Relaxed structures: CsICl2

In CsICl2, one I atom in 8 was replaced by S, Se or Te. All runs used one cell of 32 atoms, in which the atoms and the lattice relaxed.

CsICl2 (R-3m), relaxed in PBEsol (GPAW):
{"group": "R-3m", "cell": {"a": 6.199, "c": 12.317}, "sites": [["Cl", "6c", 0, 0, 0.2931], ["Cs", "3a", 0, 0, 0], ["I", "3b", 0, 0, 0.5]]}

S substituting for I in CsICl2 (R-3m), 1 in 8, spin-polarized, relaxed in PBEsol (GPAW):
{"group": "R-3m", "cell": {"a": 12.385, "c": 24.331}, "sites": [["Cl", "6c", 0, 0, 0.0941], ["Cl", "6c", 0, 0, 0.3953], ["Cl", "18h", 0.0005, 0.5003, 0.8954], ["Cl", "18h", 0.002, 0.501, 0.3955], ["Cs", "6c", 0, 0, 0.2483], ["Cs", "18h", 0.002, 0.501, 0.7484], ["I", "3b", 0, 0, 0.5], ["I", "9d", 0, 0.5, 0.5], ["I", "9e", 0, 0.5, 0], ["S", "3a", 0, 0, 0]]}

Se substituting for I in CsICl2 (R-3m), 1 in 8, spin-polarized, relaxed in PBEsol (GPAW):
{"group": "R-3m", "cell": {"a": 12.385, "c": 24.358}, "sites": [["Cl", "6c", 0, 0, 0.0986], ["Cl", "6c", 0, 0, 0.3955], ["Cl", "18h", 0.0003, 0.5002, 0.8955], ["Cl", "18h", 0.0007, 0.5003, 0.3956], ["Cs", "6c", 0, 0, 0.2484], ["Cs", "18h", 0.0013, 0.5006, 0.7489], ["I", "3b", 0, 0, 0.5], ["I", "9d", 0, 0.5, 0.5], ["I", "9e", 0, 0.5, 0], ["Se", "3a", 0, 0, 0]]}

Te substituting for I in CsICl2 (R-3m), 1 in 8, spin-polarized, relaxed in PBEsol (GPAW):
{"group": "R-3m", "cell": {"a": 12.395, "c": 24.494}, "sites": [["Cl", "6c", 0, 0, 0.1044], ["Cl", "6c", 0, 0, 0.396], ["Cl", "18h", 0.0003, 0.5002, 0.896], ["Cl", "18h", 0.0014, 0.5007, 0.6039], ["Cs", "6c", 0, 0, 0.2491], ["Cs", "18h", 0.0001, 0.5, 0.25], ["I", "3b", 0, 0, 0.5], ["I", "9d", 0, 0.5, 0.5], ["I", "9e", 0, 0.5, 0], ["Te", "3a", 0, 0, 0]]}
